Relaxed structures: Mg3ZrPt2

One point defect at a time was put into Mg3ZrPt2: Mg vacancy (next to 6 Mg, 4 Pt and 2 Zr); C interstitial. The perfect cell has 24 atoms. Its lattice was held, and the atoms relaxed.

A neutral Mg vacancy (next to 6 Mg, 4 Pt and 2 Zr) in Mg3ZrPt2 (Pmc21), 24-atom cell, relaxed in r2SCAN:
23
Lattice="-4.1921 0 -6.5416 4.1921 0 -6.5416 0 -8.1639 0" pbc="T T T"
Mg 0.026 -2.352 -12.511
Pt 0.089 -4.859 -11.71
Mg -0.187 -0.786 -9.896
Mg 0.315 -5.978 -9.223
Pt -2.096 -7.122 -8.532
Pt -0.024 -3.282 -8.503
Mg 2.096 -1.477 -7.968
Mg -2.096 -1.509 -7.733
Pt 2.096 -7.058 -7.453
Zr -2.096 -4.793 -7.172
Zr 2.096 -4.522 -6.964
Mg -3.843 -7.404 -6.335
Mg -0.349 -7.404 -6.335
Mg -0.026 -2.352 -5.97
Pt 2.096 -1.052 -5.273
Pt -0.089 -4.859 -5.168
Pt -2.096 -0.997 -4.924
Mg 2.096 -6.605 -4.624
Zr 2.096 -3.47 -3.786
Zr -2.096 -3.421 -3.837
Mg 0.187 -0.786 -3.354
Mg -0.315 -5.978 -2.681
Pt 0.024 -3.282 -1.962

A neutral Mg vacancy (next to 6 Mg, 4 Pt and 2 Zr) in Mg3ZrPt2 (Pmc21), 24-atom cell, relaxed in PBEsol:
23
Lattice="-4.1836 0 -6.4597 4.1836 0 -6.4597 0 -8.1638 0" pbc="T T T"
Mg 0.019 -2.339 -12.354
Pt 0.073 -4.846 -11.582
Mg -0.214 -0.783 -9.757
Mg 0.331 -5.999 -9.106
Pt -2.092 -7.135 -8.413
Pt -0.027 -3.306 -8.416
Mg 2.092 -1.471 -7.931
Mg -2.092 -1.531 -7.62
Pt 2.092 -7.062 -7.307
Zr -2.092 -4.79 -7.096
Zr 2.092 -4.506 -6.906
Mg -3.808 -7.403 -6.223
Mg -0.376 -7.403 -6.223
Mg -0.019 -2.339 -5.894
Pt 2.092 -1.006 -5.233
Pt -0.073 -4.846 -5.122
Pt -2.092 -1.008 -4.799
Mg 2.092 -6.566 -4.554
Zr -2.092 -3.461 -3.812
Zr 2.092 -3.454 -3.762
Mg 0.214 -0.783 -3.298
Mg -0.331 -5.999 -2.646
Pt 0.027 -3.306 -1.956

A neutral C interstitial in Mg3ZrPt2 (Pmc21), 24-atom cell, relaxed in r2SCAN:
25
Lattice="-4.1921 0 -6.5416 4.1921 0 -6.5416 0 -8.1639 0" pbc="T T T"
Mg -0.039 -2.423 -12.499
Pt 0.051 -4.974 -11.77
Mg -0.013 -0.656 -9.899
Mg -0.028 -5.763 -9.241
Pt 2.096 -7.156 -8.507
Pt 0.019 -3.21 -8.515
Pt -2.096 -7.134 -8.371
Mg 2.096 -1.535 -7.875
Mg -2.096 -1.532 -7.714
Zr 2.096 -4.727 -7.29
Zr -2.096 -4.792 -7.028
Mg 0.038 -7.499 -6.628
Mg 0.039 -2.423 -5.957
Pt 2.096 -0.955 -5.265
Pt -0.051 -4.974 -5.228
C 2.096 -4.679 -5.2
Pt -2.096 -1.102 -5.117
Mg -2.096 -6.633 -4.571
Mg 2.096 -6.697 -4.474
Zr -2.096 -3.502 -3.899
Zr 2.096 -3.204 -3.713
Mg 0.013 -0.656 -3.358
Mg 0.028 -5.763 -2.7
Pt -0.019 -3.21 -1.973
Mg -0.038 -7.499 -0.086

A neutral C interstitial in Mg3ZrPt2 (Pmc21), 24-atom cell, relaxed in PBEsol:
25
Lattice="-4.1836 0 -6.4597 4.1836 0 -6.4597 0 -8.1638 0" pbc="T T T"
Mg -0.039 -2.415 -12.327
Pt 0.035 -4.961 -11.644
Mg -0.038 -0.652 -9.75
Mg -0.031 -5.769 -9.128
Pt 2.092 -7.172 -8.415
Pt 0.008 -3.224 -8.411
Pt -2.092 -7.142 -8.239
Mg 2.092 -1.555 -7.8
Mg -2.092 -1.539 -7.596
Zr 2.092 -4.722 -7.232
Zr -2.092 -4.77 -6.964
Mg 0.056 -7.495 -6.539
Mg 4.128 -7.495 -6.539
Mg 0.039 -2.415 -5.867
Pt -0.035 -4.961 -5.184
Pt 2.092 -0.945 -5.195
C 2.092 -4.677 -5.148
Pt -2.092 -1.103 -4.991
Mg -2.092 -6.62 -4.548
Mg 2.092 -6.689 -4.418
Zr -2.092 -3.527 -3.859
Zr 2.092 -3.203 -3.668
Mg 0.038 -0.652 -3.29
Mg 0.031 -5.769 -2.668
Pt -0.008 -3.224 -1.952
